Relaxed structures: Fe4CoNi3

In Fe4CoNi3, one Ni atom in 12 (next to 2 Co, 8 Fe and 2 Ni) was replaced by Ag or Pt. All runs used one cell of 32 atoms, in which the atoms and the lattice relaxed.

Ag substituting for Ni (next to 2 Co, 8 Fe and 2 Ni) in Fe4CoNi3 (I4/mmm), 1 in 12, spin-polarized, relaxed in PBEsol:
{"group": "Fmmm", "cell": {"a": 10.003, "b": 10.005, "c": 14.042}, "sites": [["Ag", "4b", 0, 0, 0.5], ["Co", "8d", 0.25, 0, 0.25], ["Co", "8h", 0, 0.2453, 0], ["Fe", "32p", 0.1236, 0.1236, 0.1256], ["Fe", "32p", 0.1292, 0.1289, 0.3719], ["Ni", "4a", 0, 0, 0], ["Ni", "8c", 0, 0.25, 0.25], ["Ni", "8e", 0.25, 0.25, 0], ["Ni", "8f", 0.25, 0.25, 0.25], ["Ni", "8g", 0.2451, 0, 0], ["Ni", "8i", 0, 0, 0.2523]]}

Ag substituting for Ni (next to 2 Co, 8 Fe and 2 Ni) in Fe4CoNi3 (I4/mmm), 1 in 12, spin-polarized, relaxed in r2SCAN:
{"group": "Fmmm", "cell": {"a": 10.326, "b": 10.333, "c": 13.736}, "sites": [["Ag", "4b", 0, 0, 0.5], ["Co", "8c", 0, 0.25, 0.25], ["Co", "8g", 0.2479, 0, 0], ["Fe", "32p", 0.1223, 0.1219, 0.1258], ["Fe", "32p", 0.1304, 0.1311, 0.3719], ["Ni", "4a", 0, 0, 0], ["Ni", "8d", 0.25, 0, 0.25], ["Ni", "8e", 0.25, 0.25, 0], ["Ni", "8f", 0.25, 0.25, 0.25], ["Ni", "8h", 0, 0.2463, 0], ["Ni", "8i", 0, 0, 0.2568]]}

Pt substituting for Ni (next to 2 Co, 8 Fe and 2 Ni) in Fe4CoNi3 (I4/mmm), 1 in 12, spin-polarized, relaxed in PBEsol:
{"group": "Fmmm", "cell": {"a": 9.997, "b": 10.001, "c": 14.026}, "sites": [["Co", "8d", 0.25, 0, 0.25], ["Co", "8h", 0, 0.2452, 0], ["Fe", "32p", 0.1241, 0.1242, 0.1254], ["Fe", "32p", 0.128, 0.1276, 0.3724], ["Ni", "4a", 0, 0, 0], ["Ni", "8c", 0, 0.25, 0.25], ["Ni", "8e", 0.25, 0.25, 0], ["Ni", "8f", 0.25, 0.25, 0.25], ["Ni", "8g", 0.2457, 0, 0], ["Ni", "8i", 0, 0, 0.2504], ["Pt", "4b", 0, 0, 0.5]]}

Pt substituting for Ni (next to 2 Co, 8 Fe and 2 Ni) in Fe4CoNi3 (I4/mmm), 1 in 12, spin-polarized, relaxed in r2SCAN:
{"group": "Fmmm", "cell": {"a": 10.351, "b": 10.399, "c": 13.598}, "sites": [["Co", "8d", 0.25, 0, 0.25], ["Co", "8h", 0, 0.247, 0], ["Fe", "32p", 0.1226, 0.1232, 0.1252], ["Fe", "32p", 0.1297, 0.1291, 0.3724], ["Ni", "4a", 0, 0, 0], ["Ni", "8c", 0, 0.25, 0.25], ["Ni", "8e", 0.25, 0.25, 0], ["Ni", "8f", 0.25, 0.25, 0.25], ["Ni", "8g", 0.247, 0, 0], ["Ni", "8i", 0, 0, 0.2538], ["Pt", "4b", 0, 0, 0.5]]}
